Relaxed structures: VAu2

A uniaxial stress strained VAu2 along [100]. Positive strain is tensile. The atoms and the rest of the lattice relaxed, so that the only stress is the imposed one.

VAu2 (Cmcm), spin-polarized, relaxed in PBEsol:
{"group": "Cmcm", "cell": {"a": 8.417, "b": 4.779, "c": 4.779}, "sites": [["Au", "8g", 0.1631, 0.2536, 0.75], ["V", "4c", 0, 0.246, 0.25]]}

VAu2 (started in Cmcm), spin-polarized, relaxed in HSE06:
{"group": "I4/mmm", "cell": {"a": 3.427, "c": 8.699}, "sites": [["Au", "4e", 0, 0, 0.3385], ["V", "2a", 0, 0, 0]]}

VAu2 (Cmcm), -1.5% uniaxial strain along [100], spin-polarized, relaxed in PBEsol:
{"group": "Cmcm", "cell": {"a": 8.291, "b": 4.806, "c": 4.805}, "sites": [["Au", "8g", 0.164, 0.2592, 0.25], ["V", "4c", 0, 0.2397, 0.75]]}

VAu2 (Cmcm), -3% uniaxial strain along [100], spin-polarized, relaxed in PBEsol:
{"group": "Cmcm", "cell": {"a": 8.165, "b": 4.844, "c": 4.801}, "sites": [["Au", "8g", 0.1643, 0.2884, 0.25], ["V", "4c", 0, 0.2065, 0.75]]}

VAu2 (Cmcm), -4.5% uniaxial strain along [100], spin-polarized, relaxed in PBEsol:
{"group": "Cmcm", "cell": {"a": 8.038, "b": 4.871, "c": 4.823}, "sites": [["Au", "8g", 0.1652, 0.2903, 0.25], ["V", "4c", 0, 0.2039, 0.75]]}

VAu2 (Cmcm), -4.5% uniaxial strain along [100], other dimensions held, spin-polarized, relaxed in PBEsol:
{"group": "Cmcm", "cell": {"a": 8.038, "b": 4.779, "c": 4.779}, "sites": [["Au", "8g", 0.1647, 0.2904, 0.25], ["V", "4c", 0, 0.2047, 0.75]]}
